Relaxed structures: NaFeGe2O6

Films of NaFeGe2O6 with (001) faces were cut to different thicknesses. Each has the bulk's composition, and bare surfaces. The in-plane lattice was held at the bulk's, and all atoms relaxed.

NaFeGe2O6 (C2/c), spin-polarized, not the ground state, relaxed in r2SCAN+rVV10:
{"group": "C2/c", "cell": {"a": 9.998, "b": 8.832, "c": 5.465, "beta": 106.71}, "sites": [["Fe", "4e", 0, 0.4032, 0.25], ["Ge", "8f", 0.2127, 0.0949, 0.2701], ["Na", "4e", 0, 0.1945, 0.75], ["O", "8f", 0.1053, 0.4161, 0.6312], ["O", "8f", 0.1378, 0.0159, 0.4949], ["O", "8f", 0.1419, 0.2726, 0.1885]]}

The (001) surface of NaFeGe2O6 (C2/c), 5.3 Å film, spin-polarized, not the ground state, relaxed in r2SCAN:
20
Lattice="6.7224 0.0205 0 -0.8473 6.6688 0 0 0 18.0905" pbc="T T F"
O 4.88 1.34 6.42
O 3.317 3.778 7.174
Ge 4.807 2.76 7.286
Na 3.867 6.026 7.281
O -0.385 3.661 7.37
Fe 1.435 3.673 7.656
O 1.891 1.628 7.904
O 1.578 5.532 8.291
Ge 1.295 0.133 8.662
O 5.506 6.556 8.951
O 4.569 2.369 9.139
Ge 2.906 2.103 9.429
O 1.776 3.372 9.8
O 2.31 0.607 10.186
Fe 1.919 5.231 10.434
O 3.739 5.243 10.72
Na 6.208 2.898 10.81
Ge 5.269 6.165 10.804
O 0.037 5.126 10.917
O 6.043 0.915 11.671

The (001) surface of NaFeGe2O6 (C2/c), 5.3 Å film, spin-polarized, not the ground state, relaxed in PBEsol:
20
Lattice="6.7411 0 0 -0.8701 6.6847 0 0 0 18.0905" pbc="T T F"
O 4.867 1.332 6.392
O 3.306 3.773 7.188
Ge 4.81 2.748 7.283
Na 3.826 6.041 7.288
O -0.379 3.656 7.361
Fe 1.429 3.673 7.657
O 1.89 1.618 7.891
O 1.578 5.533 8.289
Ge 1.303 0.114 8.68
O 5.489 6.551 8.946
O 4.587 2.361 9.144
Ge 2.903 2.113 9.41
O 1.758 3.379 9.801
O 2.316 0.609 10.2
Fe 1.906 5.239 10.434
O 3.715 5.255 10.73
Na 6.251 2.87 10.803
Ge 5.267 6.163 10.808
O 0.029 5.139 10.902
O 6.08 0.894 11.698

The (001) surface of NaFeGe2O6 (C2/c), 5.3 Å film, spin-polarized, not the ground state, relaxed in r2SCAN+rVV10:
20
Lattice="6.6701 0.023 0 -0.8381 6.6173 0 0 0 18.0905" pbc="T T F"
O 4.883 1.319 6.413
O 3.294 3.749 7.152
Ge 4.782 2.74 7.272
Na 3.849 5.972 7.284
O -0.385 3.672 7.354
Fe 1.429 3.647 7.647
O 1.882 1.615 7.897
O 1.584 5.494 8.299
Ge 1.276 0.131 8.661
O 5.448 6.503 8.964
O 4.553 2.357 9.126
Ge 2.893 2.089 9.429
O 1.747 3.343 9.791
O 2.287 0.605 10.193
Fe 1.902 5.189 10.443
O 3.716 5.165 10.737
Na 6.152 2.888 10.807
Ge 5.219 6.12 10.818
O 0.037 5.088 10.938
O 5.956 0.924 11.678

The (001) surface of NaFeGe2O6 (C2/c), 7.9 Å film, spin-polarized, not the ground state, relaxed in r2SCAN:
30
Lattice="6.7224 0.0205 0 -0.8473 6.6688 0 0 0 20.725" pbc="T T F"
O 4.905 1.384 6.444
Na 3.941 6.01 7.076
O 3.368 3.824 7.227
Ge 4.778 2.739 7.408
O 1.715 1.621 7.45
Fe 1.502 3.514 7.694
O -0.401 3.618 7.675
Ge 1.462 0.292 8.443
O 1.588 5.516 8.358
O 5.654 6.631 8.874
O 4.514 2.208 9.206
O 1.827 3.35 9.749
O 2.25 0.642 10.129
Ge 3.102 2.214 10.178
Na -0.349 2.782 10.363
Fe 1.819 5.249 10.363
Ge 5.366 6.151 10.547
O 3.916 5.103 10.596
O -0.066 5.012 10.976
O 6.024 0.881 11.519
O 3.541 2.562 11.851
Ge 3.671 4.276 12.282
O 2.112 5.055 12.367
Fe 0.139 4.711 13.032
O 0.487 2.837 13.05
Ge 6.517 1.212 13.317
O 4.956 4.699 13.275
O 0.205 6.602 13.498
Na 3.147 0.784 13.649
O 5.157 1.162 14.281

The (001) surface of NaFeGe2O6 (C2/c), 7.9 Å film, spin-polarized, not the ground state, relaxed in PBEsol:
30
Lattice="6.7411 0 0 -0.8701 6.6847 0 0 0 20.725" pbc="T T F"
O 4.886 1.375 6.414
Na 3.85 6.033 7.122
O 3.35 3.816 7.245
Ge 4.776 2.718 7.407
O 1.72 1.653 7.464
O -0.378 3.601 7.649
Fe 1.495 3.52 7.703
O 1.584 5.515 8.287
Ge 1.476 0.28 8.443
O 5.646 6.623 8.87
O 4.547 2.21 9.208
O 1.814 3.353 9.735
O 2.268 0.633 10.116
Ge 3.103 2.226 10.161
Na -0.344 2.804 10.363
Fe 1.808 5.254 10.363
O 3.907 5.114 10.609
Ge 5.379 6.148 10.564
O -0.078 5.015 10.99
O 6.047 0.893 11.517
O 3.54 2.553 11.855
Ge 3.659 4.283 12.282
O 2.095 5.066 12.438
Fe 0.128 4.72 13.022
O 0.451 2.873 13.076
Ge 6.521 1.186 13.318
O 4.989 4.702 13.261
O 0.183 6.598 13.48
Na 3.187 0.695 13.603
O 5.175 1.121 14.312

The (001) surface of NaFeGe2O6 (C2/c), 7.9 Å film, spin-polarized, not the ground state, relaxed in r2SCAN+rVV10:
30
Lattice="6.6701 0.023 0 -0.8381 6.6173 0 0 0 20.725" pbc="T T F"
O 4.909 1.373 6.436
Na 3.927 5.963 7.086
O 3.352 3.797 7.233
O 1.708 1.609 7.437
Ge 4.754 2.712 7.415
Fe 1.498 3.496 7.7
O -0.399 3.613 7.705
Ge 1.441 0.288 8.434
O 1.6 5.481 8.355
O 5.594 6.579 8.865
O 4.481 2.153 9.204
O 1.808 3.321 9.751
O 2.202 0.631 10.138
Ge 3.078 2.187 10.186
Na -0.347 2.757 10.363
Fe 1.811 5.215 10.363
Ge 5.315 6.104 10.539
O 3.886 5.034 10.587
O -0.067 4.968 10.974
O 5.939 0.873 11.521
O 3.514 2.524 11.86
Ge 3.644 4.235 12.291
O 2.102 5.04 12.37
O 0.508 2.817 13.02
Fe 0.147 4.682 13.025
Ge 6.458 1.216 13.31
O 4.919 4.67 13.288
O 0.206 6.56 13.492
Na 3.118 0.792 13.639
O 5.109 1.197 14.289

The (001) surface of NaFeGe2O6 (C2/c), 10.5 Å film, spin-polarized, not the ground state, relaxed in r2SCAN:
40
Lattice="6.7224 0.0205 0 -0.8473 6.6688 0 0 0 23.3596" pbc="T T F"
O 4.942 1.395 6.423
O 3.411 3.852 7.202
Na 3.968 6.052 7.171
Ge 4.809 2.755 7.373
O 1.807 1.65 7.47
Fe 1.553 3.536 7.672
O -0.363 3.611 7.695
O 1.618 5.525 8.336
Ge 1.54 0.319 8.462
O 6.576 0.062 8.881
O 4.533 2.221 9.182
O 1.852 3.353 9.757
Na -0.328 2.843 10.134
O 2.316 0.658 10.152
Ge 3.146 2.248 10.175
Fe 1.985 5.247 10.333
O 3.855 5.27 10.331
Ge 5.353 6.095 10.483
O -0.02 5.059 10.987
O 6.084 0.888 11.489
O 3.578 2.475 11.87
O 2.112 4.952 12.373
Ge 3.462 3.936 12.877
Fe 0.108 4.765 13.026
O 4.96 4.761 13.029
Na 3.268 0.5 13.225
Ge 6.517 1.115 13.184
O 0.624 2.685 13.208
O 0.241 6.659 13.603
O 5.13 1.142 14.178
O 3.086 3.301 14.478
Ge 1.4 3.023 14.897
O 0.475 4.487 15.023
O 2.456 6.401 15.664
Fe 0.54 6.475 15.687
O 1.133 1.692 15.889
Ge 4.853 0.608 15.986
Na 4.847 3.98 16.188
O 5.404 6.18 16.157
O 4.72 1.968 16.937

The (001) surface of NaFeGe2O6 (C2/c), 10.5 Å film, spin-polarized, not the ground state, relaxed in r2SCAN+rVV10:
40
Lattice="6.6701 0.023 0 -0.8381 6.6173 0 0 0 23.3596" pbc="T T F"
O 4.94 1.384 6.41
O 3.388 3.827 7.207
Na 3.942 6.01 7.192
Ge 4.779 2.73 7.375
O 1.794 1.638 7.462
Fe 1.541 3.518 7.68
O -0.367 3.607 7.721
O 1.624 5.489 8.339
Ge 1.517 0.32 8.464
O 6.504 0.063 8.884
O 4.495 2.16 9.17
O 1.825 3.318 9.761
Na -0.339 2.813 10.141
O 2.277 0.647 10.17
Ge 3.125 2.228 10.182
Fe 1.96 5.208 10.337
O 3.829 5.177 10.331
Ge 5.303 6.039 10.486
O -0.019 5.002 10.984
O 6.011 0.881 11.489
O 3.577 2.46 11.871
O 2.099 4.933 12.375
Ge 3.447 3.92 12.874
Fe 0.121 4.727 13.022
O 4.921 4.782 13.028
Na 3.257 0.505 13.219
Ge 6.464 1.113 13.177
O 0.642 2.671 13.19
O 0.255 6.617 13.599
O 5.094 1.181 14.189
O 3.084 3.278 14.476
Ge 1.401 2.998 14.895
O 0.457 4.446 15.02
O 2.447 6.328 15.639
Fe 0.539 6.417 15.68
O 1.124 1.68 15.898
Ge 4.81 0.611 15.985
Na 4.808 3.948 16.167
O 5.362 6.131 16.153
O 4.648 1.957 16.949
